Relaxed structures: MoSTe

Biaxial strain was applied to MoSTe in the (0001) plane. Positive strain is tensile. Indices refer to the conventional cell of the ordered crystal (P-3m1). The atoms and the rest of the lattice relaxed, so that the only stress is the imposed one.

MoSTe (P-3m1), -0.8% biaxial strain in the (0001) plane, relaxed in PBE+D3(BJ) (VASP):
{"group": "P-3m1", "cell": {"a": 3.292, "c": 12.975}, "sites": [["Mo", "2d", "1/3", "2/3", 0.7256], ["S", "2d", "1/3", "2/3", 0.3889], ["Te", "2d", "1/3", "2/3", 0.1261]]}

MoSTe (P-3m1), +0.8% biaxial strain in the (0001) plane, relaxed in PBE+D3(BJ) (VASP):
{"group": "P-3m1", "cell": {"a": 3.345, "c": 12.895}, "sites": [["Mo", "2d", "1/3", "2/3", 0.7258], ["S", "2d", "1/3", "2/3", 0.3881], ["Te", "2d", "1/3", "2/3", 0.1268]]}

MoSTe (P-3m1), +1.6% biaxial strain in the (0001) plane, relaxed in PBE+D3(BJ) (VASP):
{"group": "P-3m1", "cell": {"a": 3.372, "c": 12.852}, "sites": [["Mo", "2d", "1/3", "2/3", 0.7258], ["S", "2d", "1/3", "2/3", 0.3878], ["Te", "2d", "1/3", "2/3", 0.1271]]}

MoSTe (P-3m1), +1.6% biaxial strain in the (0001) plane, other dimensions held, relaxed in PBE+D3(BJ) (VASP):
{"group": "P-3m1", "cell": {"a": 3.372, "c": 12.935}, "sites": [["Mo", "2d", "1/3", "2/3", 0.7261], ["S", "2d", "1/3", "2/3", 0.3869], ["Te", "2d", "1/3", "2/3", 0.1277]]}
